Monoclinic CdHg2Zn2Te5 from first principles

The starting structure is that of ZnTe (F-43m), with 2/5 of the Zn replaced by Hg and 1/5 of the Zn replaced by Cd in one ordered arrangement.

Structure relaxed by LDA in our DFT code. Also run on that structure: the hybrid HSE06@PBE (GPAW). Relaxed separately: the machine-learned potential PET-OMat-S.

Computing times, on virtual CPUs of a shared Intel Xeon (Granite Rapids) server
Method | k-points | One run
LDA (our DFT code) | 6×6×6 | 2.6 min on 4 CPUs
HSE06@PBE (GPAW) | 3×3×3 | not given
PET-OMat-S | n/a | under 1 s on 1 CPU
One run is the wall time to compute the 10-atom cell from scratch, at fixed geometry with those k-points, plus any analysis of its bands, orbitals and charges, which differs between methods.

Spin-orbit coupling is left out of the properties listed below, though the crystal holds Hg and Te.

Property | LDA | HSE06@PBE | PET-OMat-S
Band gap (eV) | 0.16 | 1.17 | n/a
Formation energy (eV/atom) | −0.275 | n/a | −0.335
Volume per atom (Å³) | 30.50 | n/a | 33.66
Bulk modulus (GPa) | n/a | n/a | 36

The LDA gap is so narrow that the bands may be crossed or inverted.

At 0 K, PET-OMat-S finds no imaginary vibration in a supercell of 40 atoms.

The crystal is monoclinic (Cm). Its primitive cell in JSON:
{"lattice_angstrom": [[0.0, -4.4136, 0.0], [-7.3062, 2.2068, -0.0104], [-2.006, 2.2068, -9.4623]], "species": ["Zn", "Zn", "Cd", "Te", "Te", "Te", "Te", "Te", "Hg", "Hg"], "fractional": [[0.7977, 0.8976, 0.6978], [0.0051, 0.5065, 0.5038], [0.3993, 0.6995, 0.0991], [0.8161, 0.1616, 0.4706], [0.3862, 0.9371, 0.8353], [0.001, 0.7406, 0.2614], [0.6009, 0.5667, 0.635], [0.1952, 0.3411, 0.0493], [0.2066, 0.101, 0.3121], [0.5919, 0.2984, 0.8855]]}